Crystal record: K2AgAuSeS (Cm)

K2AgAuSeS was derived from K2AgAuTe2 (P-6m2) by replacing Te by S, then replacing 50% of the S by Se in an ordered pattern.

Method
Structure relaxed by r2SCAN in our DFT code. Relaxed separately: the hybrid HSE06 (our DFT code) and PBEsol (our DFT code).

Computing times, on virtual CPUs of a shared AMD EPYC server
Method | k-points | One run
r2SCAN (our DFT code) | 6×6×6 | 4.8 min on 2 CPUs
PBEsol (our DFT code) | 6×6×6 | 3.4 min on 1 CPU
r2SCAN+SOC (our DFT code) | 6×6×6 | 2.6 min on 8 CPUs
TM (VASP) | 6×6×6 | not given
HISS (our DFT code) | 4×4×4 | 2.9 min on 4 CPUs
HSE06 (our DFT code) | 4×4×4 | 3.1 min on 4 CPUs
One run is the wall time to compute the 12-atom cell from scratch, at fixed geometry with those k-points, plus any analysis of its bands, orbitals and charges, which differs between methods. Semilocal runs correct the energies, forces and stresses of HISS (our DFT code) and HSE06 (our DFT code) for a coarse k-mesh, and a single run's time leaves them out.

The formation energy's elemental references include the S8 molecule. The HSE06 k-mesh is coarse, which can put its gap about 0.1 eV off.

Structure
The crystal is monoclinic (Cm). Its primitive cell in extended XYZ format, in Å:
12
Lattice="-4.4418 0 0 0 7.6565 0.0004 2.2209 -3.8287 -9.2815" pbc="T T T"
K -2.221 3.85 -7.008
K 0 -0.025 -6.952
K -2.221 3.818 -2.253
K 0 0.004 -2.348
Ag 0 2.461 0
Ag -2.221 6.465 -0.008
Se -2.221 -1.397 -4.634
Se -2.221 1.263 -9.257
S 0 2.429 -4.644
S -2.221 1.296 -0.022
Au 0 5.078 -4.631
Au -2.221 1.555 -4.649

Properties
Band gap (eV): r2SCAN gives 0.71, HSE06 gives 1.24, PBEsol gives 0.16
Formation energy (eV/atom): r2SCAN gives −0.787, HSE06 gives −0.741, PBEsol gives −0.653
Volume per atom (Å³): r2SCAN gives 26.30, HSE06 gives 27.02, PBEsol gives 25.52
Bulk modulus (GPa): r2SCAN gives 27, PBEsol gives 36

In r2SCAN the conduction edge is mainly Au d, S p and Se p. The hybrid HISS in our DFT code disagrees on the band gap, giving 1.65 eV.

Stability
At 0 K, PBEsol finds no imaginary vibration at the zone centre, though the machine-learned potential MACE-MPA-0 finds it unstable, with imaginary vibration in a supercell of 24 atoms (down to 29i cm⁻¹). Its r2SCAN energy of mixing from K2AgAuS2 and K2AgAuSe2 in the P-6m2 structure is +4 meV/atom.